Relaxed structures: Ga2Al4N5P

In Ga2Al4N5P, every Ga atom was replaced by B or In. Each began in the structure of Ga2Al4N5P, and the atoms and the lattice relaxed within its symmetry.

Ga2Al4N5P (P3m1), relaxed in BEEF-vdW (VASP):
{"group": "P3m1", "cell": {"a": 3.264, "c": 16.127}, "sites": [["Al", "1a", 0, 0, 0.8294], ["Al", "1c", "2/3", "1/3", 0.3608], ["Al", "1c", "2/3", "1/3", 0.6764], ["Al", "1c", "2/3", "1/3", 0.9821], ["Ga", "1a", 0, 0, 0.1408], ["Ga", "1a", 0, 0, 0.5186], ["N", "1a", 0, 0, 0.6423], ["N", "1a", 0, 0, 0.9476], ["N", "1c", "2/3", "1/3", 0.1007], ["N", "1c", "2/3", "1/3", 0.4787], ["N", "1c", "2/3", "1/3", 0.7946], ["P", "1a", 0, 0, 0.288]]}

Ga2Al4N5P (P3m1), relaxed in revTPSS (VASP):
{"group": "P3m1", "cell": {"a": 3.24, "c": 16.012}, "sites": [["Al", "1a", 0, 0, 0.8292], ["Al", "1c", "2/3", "1/3", 0.3614], ["Al", "1c", "2/3", "1/3", 0.6761], ["Al", "1c", "2/3", "1/3", 0.982], ["Ga", "1a", 0, 0, 0.1403], ["Ga", "1a", 0, 0, 0.519], ["N", "1a", 0, 0, 0.6423], ["N", "1a", 0, 0, 0.9477], ["N", "1c", "2/3", "1/3", 0.1008], ["N", "1c", "2/3", "1/3", 0.4796], ["N", "1c", "2/3", "1/3", 0.7946], ["P", "1a", 0, 0, 0.287]]}

B2Al4N5P (P3m1), unstable to distortion according to a learned potential, relaxed in PBEsol (our DFT code):
{"group": "P3m1", "cell": {"a": 2.874, "c": 17.13}, "sites": [["Al", "1a", 0, 0, 0.8281], ["Al", "1c", "2/3", "1/3", 0.4043], ["Al", "1c", "2/3", "1/3", 0.6768], ["Al", "1c", "2/3", "1/3", 0.9795], ["B", "1a", 0, 0, 0.1197], ["B", "1a", 0, 0, 0.5467], ["N", "1a", 0, 0, 0.6359], ["N", "1a", 0, 0, 0.9374], ["N", "1c", "2/3", "1/3", 0.0912], ["N", "1c", "2/3", "1/3", 0.5171], ["N", "1c", "2/3", "1/3", 0.786], ["P", "1a", 0, 0, 0.2373]]}

B2Al4N5P (P3m1), unstable to distortion according to a learned potential, relaxed in BEEF-vdW (VASP):
{"group": "P3m1", "cell": {"a": 2.9, "c": 17.515}, "sites": [["Al", "1a", 0, 0, 0.8276], ["Al", "1c", "2/3", "1/3", 0.4119], ["Al", "1c", "2/3", "1/3", 0.6794], ["Al", "1c", "2/3", "1/3", 0.976], ["B", "1a", 0, 0, 0.1144], ["B", "1a", 0, 0, 0.5523], ["N", "1a", 0, 0, 0.6397], ["N", "1a", 0, 0, 0.9349], ["N", "1c", "2/3", "1/3", 0.0854], ["N", "1c", "2/3", "1/3", 0.5225], ["N", "1c", "2/3", "1/3", 0.7866], ["P", "1a", 0, 0, 0.2293]]}

B2Al4N5P (P3m1), unstable to distortion according to a learned potential, relaxed in revTPSS (VASP):
{"group": "P3m1", "cell": {"a": 2.884, "c": 17.185}, "sites": [["Al", "1a", 0, 0, 0.8281], ["Al", "1c", "2/3", "1/3", 0.405], ["Al", "1c", "2/3", "1/3", 0.6772], ["Al", "1c", "2/3", "1/3", 0.979], ["B", "1a", 0, 0, 0.1194], ["B", "1a", 0, 0, 0.5473], ["N", "1a", 0, 0, 0.6366], ["N", "1a", 0, 0, 0.9371], ["N", "1c", "2/3", "1/3", 0.0903], ["N", "1c", "2/3", "1/3", 0.5174], ["N", "1c", "2/3", "1/3", 0.7861], ["P", "1a", 0, 0, 0.2364]]}

B2Al4N5P (P3m1), unstable to distortion according to a learned potential, relaxed in HSE06 (our DFT code):
{"group": "P3m1", "cell": {"a": 2.869, "c": 17.324}, "sites": [["Al", "1a", 0, 0, 0.8277], ["Al", "1c", "2/3", "1/3", 0.4108], ["Al", "1c", "2/3", "1/3", 0.6788], ["Al", "1c", "2/3", "1/3", 0.9766], ["B", "1a", 0, 0, 0.1149], ["B", "1a", 0, 0, 0.5511], ["N", "1a", 0, 0, 0.639], ["N", "1a", 0, 0, 0.9354], ["N", "1c", "2/3", "1/3", 0.0865], ["N", "1c", "2/3", "1/3", 0.5215], ["N", "1c", "2/3", "1/3", 0.7865], ["P", "1a", 0, 0, 0.2312]]}

In2Al4N5P (P3m1), relaxed in LDA (VASP):
{"group": "P3m1", "cell": {"a": 3.328, "c": 16.469}, "sites": [["Al", "1a", 0, 0, 0.8307], ["Al", "1c", "2/3", "1/3", 0.3589], ["Al", "1c", "2/3", "1/3", 0.6855], ["Al", "1c", "2/3", "1/3", 0.9757], ["In", "1a", 0, 0, 0.1386], ["In", "1a", 0, 0, 0.5222], ["N", "1a", 0, 0, 0.6541], ["N", "1a", 0, 0, 0.9443], ["N", "1c", "2/3", "1/3", 0.089], ["N", "1c", "2/3", "1/3", 0.4714], ["N", "1c", "2/3", "1/3", 0.7992], ["P", "1a", 0, 0, 0.2902]]}

In2Al4N5P (P3m1), relaxed in BEEF-vdW (VASP):
{"group": "P3m1", "cell": {"a": 3.388, "c": 16.744}, "sites": [["Al", "1a", 0, 0, 0.8312], ["Al", "1c", "2/3", "1/3", 0.358], ["Al", "1c", "2/3", "1/3", 0.6862], ["Al", "1c", "2/3", "1/3", 0.9759], ["In", "1a", 0, 0, 0.139], ["In", "1a", 0, 0, 0.5216], ["N", "1a", 0, 0, 0.6546], ["N", "1a", 0, 0, 0.9441], ["N", "1c", "2/3", "1/3", 0.0886], ["N", "1c", "2/3", "1/3", 0.4699], ["N", "1c", "2/3", "1/3", 0.7992], ["P", "1a", 0, 0, 0.2916]]}

In2Al4N5P (P3m1), relaxed in revTPSS (VASP):
{"group": "P3m1", "cell": {"a": 3.363, "c": 16.658}, "sites": [["Al", "1a", 0, 0, 0.8309], ["Al", "1c", "2/3", "1/3", 0.3586], ["Al", "1c", "2/3", "1/3", 0.6863], ["Al", "1c", "2/3", "1/3", 0.9753], ["In", "1a", 0, 0, 0.1388], ["In", "1a", 0, 0, 0.5227], ["N", "1a", 0, 0, 0.6554], ["N", "1a", 0, 0, 0.9439], ["N", "1c", "2/3", "1/3", 0.0878], ["N", "1c", "2/3", "1/3", 0.4703], ["N", "1c", "2/3", "1/3", 0.7994], ["P", "1a", 0, 0, 0.2907]]}

In2Al4N5P (P3m1), relaxed in HSE06 (our DFT code):
{"group": "P3m1", "cell": {"a": 3.359, "c": 16.473}, "sites": [["Al", "1a", 0, 0, 0.8309], ["Al", "1c", "2/3", "1/3", 0.3582], ["Al", "1c", "2/3", "1/3", 0.6855], ["Al", "1c", "2/3", "1/3", 0.9762], ["In", "1a", 0, 0, 0.1386], ["In", "1a", 0, 0, 0.5209], ["N", "1a", 0, 0, 0.6534], ["N", "1a", 0, 0, 0.9444], ["N", "1c", "2/3", "1/3", 0.0896], ["N", "1c", "2/3", "1/3", 0.4716], ["N", "1c", "2/3", "1/3", 0.7991], ["P", "1a", 0, 0, 0.2916]]}

In2Al4N5P (P3m1), held on the lattice of Ga2Al4N5P, relaxed in r2SCAN (our DFT code):
{"group": "P3m1", "cell": {"a": 3.233, "c": 15.968}, "sites": [["Al", "1a", 0, 0, 0.8303], ["Al", "1c", "2/3", "1/3", 0.3585], ["Al", "1c", "2/3", "1/3", 0.6862], ["Al", "1c", "2/3", "1/3", 0.9739], ["In", "1a", 0, 0, 0.139], ["In", "1a", 0, 0, 0.5237], ["N", "1a", 0, 0, 0.6562], ["N", "1a", 0, 0, 0.9443], ["N", "1c", "2/3", "1/3", 0.0875], ["N", "1c", "2/3", "1/3", 0.4711], ["N", "1c", "2/3", "1/3", 0.8003], ["P", "1a", 0, 0, 0.289]]}

In2Al4N5P (P3m1), held on the lattice of Ga2Al4N5P, relaxed in PBEsol (our DFT code):
{"group": "P3m1", "cell": {"a": 3.231, "c": 15.994}, "sites": [["Al", "1a", 0, 0, 0.8299], ["Al", "1c", "2/3", "1/3", 0.359], ["Al", "1c", "2/3", "1/3", 0.6861], ["Al", "1c", "2/3", "1/3", 0.9735], ["In", "1a", 0, 0, 0.1387], ["In", "1a", 0, 0, 0.5244], ["N", "1a", 0, 0, 0.6565], ["N", "1a", 0, 0, 0.9443], ["N", "1c", "2/3", "1/3", 0.0874], ["N", "1c", "2/3", "1/3", 0.4717], ["N", "1c", "2/3", "1/3", 0.8004], ["P", "1a", 0, 0, 0.2881]]}

In2Al4N5P (P3m1), held on the lattice of Ga2Al4N5P, relaxed in BEEF-vdW (VASP):
{"group": "P3m1", "cell": {"a": 3.264, "c": 16.131}, "sites": [["Al", "1a", 0, 0, 0.8303], ["Al", "1c", "2/3", "1/3", 0.3581], ["Al", "1c", "2/3", "1/3", 0.6864], ["Al", "1c", "2/3", "1/3", 0.974], ["In", "1a", 0, 0, 0.1393], ["In", "1a", 0, 0, 0.5236], ["N", "1a", 0, 0, 0.6565], ["N", "1a", 0, 0, 0.9442], ["N", "1c", "2/3", "1/3", 0.0874], ["N", "1c", "2/3", "1/3", 0.4705], ["N", "1c", "2/3", "1/3", 0.8003], ["P", "1a", 0, 0, 0.2894]]}

In2Al4N5P (P3m1), held on the lattice of Ga2Al4N5P, relaxed in revTPSS (VASP):
{"group": "P3m1", "cell": {"a": 3.24, "c": 16.012}, "sites": [["Al", "1a", 0, 0, 0.83], ["Al", "1c", "2/3", "1/3", 0.3586], ["Al", "1c", "2/3", "1/3", 0.6865], ["Al", "1c", "2/3", "1/3", 0.973], ["In", "1a", 0, 0, 0.1389], ["In", "1a", 0, 0, 0.5249], ["N", "1a", 0, 0, 0.6577], ["N", "1a", 0, 0, 0.944], ["N", "1c", "2/3", "1/3", 0.0865], ["N", "1c", "2/3", "1/3", 0.4708], ["N", "1c", "2/3", "1/3", 0.8007], ["P", "1a", 0, 0, 0.2884]]}

In2Al4N5P (P3m1), held on the lattice of Ga2Al4N5P, relaxed in HSE06 (our DFT code):
{"group": "P3m1", "cell": {"a": 3.234, "c": 15.923}, "sites": [["Al", "1a", 0, 0, 0.8301], ["Al", "1c", "2/3", "1/3", 0.3587], ["Al", "1c", "2/3", "1/3", 0.6859], ["Al", "1c", "2/3", "1/3", 0.9741], ["In", "1a", 0, 0, 0.1387], ["In", "1a", 0, 0, 0.5233], ["N", "1a", 0, 0, 0.6556], ["N", "1a", 0, 0, 0.9444], ["N", "1c", "2/3", "1/3", 0.088], ["N", "1c", "2/3", "1/3", 0.4719], ["N", "1c", "2/3", "1/3", 0.8002], ["P", "1a", 0, 0, 0.2892]]}
